Pb3As4 (P-43m)

This crystal was modelled from Sn3As4 (P-43m) by replacing Sn by Pb.

Method
Structure relaxed by r2SCAN in the program VASP. Relaxed separately: PBEsol (Quantum ESPRESSO) and the machine-learned potential PET-OMat-S.

Computing times, on virtual CPUs of a shared Intel Xeon server
Method | k-points | One run
r2SCAN (VASP) | 6×6×6 | not given
PBEsol (Quantum ESPRESSO) | 6×6×6 | 3.3 min on 2 CPUs
TPSS (VASP) | 6×6×6 | not given
mBEEF (VASP) | 6×6×6 | not given
HSE06 (VASP) | 6×6×6 | not given
PET-OMat-S | n/a | under 1 s on 1 CPU
One run is the wall time to compute the 7-atom cell from scratch, at fixed geometry with those k-points, plus any analysis of its bands, orbitals and charges, which differs between methods. HSE06 (VASP) takes its exact exchange from every second k-point along each axis.

The density of states is a broadened average over interpolated bands, and can be 20% or more from the value at the Fermi level itself.

Properties
Formation energy (eV/atom): r2SCAN gives 0.138, PBEsol gives 0.237, PET-OMat-S gives 0.206
Volume per atom (Å³): r2SCAN gives 30.41, PBEsol gives 28.57, PET-OMat-S gives 31.02
Bulk modulus (GPa): PBEsol gives 28, PET-OMat-S gives 24
Density of states at E_F (states/eV per atom): r2SCAN gives 0.11, PBEsol gives 0.27
Shear modulus (GPa): PBEsol gives 13, PET-OMat-S gives 18
Debye temperature from elasticity (K): PBEsol gives 144, PET-OMat-S gives 169
Highest phonon at Γ (cm⁻¹): PBEsol gives 174, PET-OMat-S gives 177

It has no band gap in r2SCAN, and the states at the Fermi level are mainly As p and Pb p.

Stability
At 0 K, PBEsol finds no imaginary vibration at the zone centre. In r2SCAN it is unstable against its elements.

Structure
data_Pb3As4
_symmetry_space_group_name_H-M 'P-43m'
_symmetry_Int_Tables_number 215
_cell_length_a 5.971
_cell_length_b 5.971
_cell_length_c 5.971
_cell_angle_alpha 90
_cell_angle_beta 90
_cell_angle_gamma 90
loop_
_atom_site_label
_atom_site_fract_x
_atom_site_fract_y
_atom_site_fract_z
As1 0.2112 0.2112 0.2112
Pb1 0 0.5 0.5